Ni3PdIn8 (Pm-3m)

This crystal was built from PdAl2 (Fm-3m) by replacing Al by In, then replacing 75% of the Pd by Ni in an ordered pattern.

Our DFT code relaxed the cell in r2SCAN, with our DFT code's soft PAW datasets, plane waves to 500 eV, Gaussian smearing of 0.1 eV. A copy was also relaxed with the hybrid HSE06 (our DFT code), PBEsol (our DFT code) and the machine-learned potential MACE-MPA-0.

Computing times, on virtual CPUs of a shared AMD EPYC server
Method | k-points | One run
r2SCAN (our DFT code) | 5×5×5 | 35 s on 1 CPU
PBEsol (our DFT code) | 5×5×5 | 23 s on 1 CPU
SCAN+rVV10 (VASP) | 5×5×5 | not given
HSE06 (our DFT code) | 5×5×5 | 44 s on 8 CPUs
MACE-MPA-0 | n/a | under 1 s on 1 CPU
One run is the wall time to compute the 12-atom cell from scratch, at fixed geometry with those k-points, plus any analysis of its bands, orbitals and charges, which differs between methods.

The properties listed below are for a state with no moment on Ni. HSE06 tends to make a metal's bands too wide and its moments too large, so a GGA is often nearer to measurement. The density of states is a broadened average over interpolated bands, and can be 20% or more from the value at the Fermi level itself.

data_Ni3PdIn8
_symmetry_space_group_name_H-M 'Pm-3m'
_symmetry_Int_Tables_number 221
_cell_length_a 6.225
_cell_length_b 6.225
_cell_length_c 6.225
_cell_angle_alpha 90
_cell_angle_beta 90
_cell_angle_gamma 90
loop_
_atom_site_label
_atom_site_fract_x
_atom_site_fract_y
_atom_site_fract_z
In1 0.2454 0.2454 0.2454
Ni1 0 0 0.5
Pd1 0.5 0.5 0.5

Property | r2SCAN | HSE06 | PBEsol | MACE-MPA-0
Formation energy (eV/atom) | −0.260 | −0.285 | −0.218 | −0.199
Volume per atom (Å³) | 20.10 | 20.15 | 19.75 | 20.90
Bulk modulus (GPa) | n/a | 89 | 93 | 69
Density of states within 0.4 eV of E_F (states/eV per atom) | 0.38 | 0.31 | 0.40 | n/a
Shear modulus (GPa) | n/a | n/a | 39 | 32
Debye temperature from elasticity (K) | n/a | n/a | 264 | 242

It has no band gap in r2SCAN, and the states at the Fermi level are mainly In p and Ni d. It has none in HSE06 either. With 6×6×6 k-points in place of 5×5×5, r2SCAN gives a density of states within 0.4 eV of E_F of 0.44 states/eV per atom.

At 0 K, r2SCAN finds no imaginary vibration at the zone centre.